Computed properties of NbPdNO (P4/nmm)

NbPdNO was modelled from NbNiNO (P4/nmm) by replacing Ni by Pd.

r2SCAN: meta-GGA DFT (our DFT code), gave the structure
HSE06: hybrid DFT (our DFT code), relaxed for itself
PBEsol: plane-wave DFT (our DFT code), relaxed for itself
LDA: plane-wave DFT (VASP), relaxed for itself

Computing times, on virtual CPUs of a shared AMD EPYC server
Method | k-points | One run
r2SCAN (our DFT code) | 11×11×5 | 30 s on 1 CPU
r2SCAN (VASP) | 11×11×5 | not given
PBEsol (our DFT code) | 11×11×5 | 17 s on 1 CPU
LDA (VASP) | 11×11×5 | not given
r2SCAN (our DFT code, second run) | 11×11×5 | 19 s on 1 CPU
HSE06 (our DFT code) | 10×10×5 | 37 s on 6 CPUs
One run is the wall time to compute the 8-atom cell from scratch, at fixed geometry with those k-points, plus any analysis of its bands, orbitals and charges, which differs between methods.

A machine-learned potential finds that this structure, once disturbed, distorts and gains at least 641 meV per atom. HSE06 tends to make a metal's bands too wide and its moments too large, so a GGA is often nearer to measurement. The density of states is a broadened average over interpolated bands, and can be 20% or more from the value at the Fermi level itself.

The crystal is tetragonal (P4/nmm). Its primitive cell in POSCAR format:
NbPdNO
1.0
3.3914 0 0
0 3.3914 0
0 0 7.5382
N O Pd Nb
2 2 2 2
Direct
0.5 0 0.7576
0 0.5 0.2424
0 0 0.5
0.5 0.5 0.5
0 0 0
0.5 0.5 0
0.5 0 0.3249
0 0.5 0.6751

At 0 K, PBEsol finds it unstable, with imaginary vibration at the zone centre (down to 371i cm⁻¹).

Property | r2SCAN | HSE06 | PBEsol | LDA
Formation energy (eV/atom) | −0.504 | −0.358 | −0.493 | −0.752
Volume per atom (Å³) | 10.84 | 10.60 | 10.62 | 10.40
Density of states at E_F (states/eV per atom) | 0.49 | 0.31 | 0.54 | 0.54
Highest phonon at Γ (cm⁻¹) | n/a | 653 | 610 | n/a

It has no band gap in r2SCAN, and the states at the Fermi level are mainly Nb d and Pd d. It has none in HSE06 either. The machine-learned potential MACE-MPA-0 has no result, as its cell changes shape by over a third as it relaxes. PBEsol+DMFT in the program w2dynamics has no result, as it moved more charge than its fixed density allows.